Relaxed structures: HfO2

In HfO2, every O atom was replaced by S or Se. Each began in the structure of HfO2, and the atoms and the lattice relaxed within its symmetry.

HfS2 (P42/nmc), unstable to distortion according to a learned potential, relaxed in PBE (VASP):
{"group": "P4_2/nmc", "origin": 2, "cell": {"a": 4.374, "c": 6.412}, "sites": [["Hf", "2b", 0.25, 0.75, 0.75], ["S", "4d", 0.25, 0.25, 0.0523]]}

HfSe2 (P42/nmc), unstable to distortion according to a learned potential, relaxed in PBE (VASP):
{"group": "P4_2/nmc", "origin": 2, "cell": {"a": 4.608, "c": 6.751}, "sites": [["Hf", "2b", 0.25, 0.75, 0.75], ["Se", "4d", 0.25, 0.25, 0.0498]]}
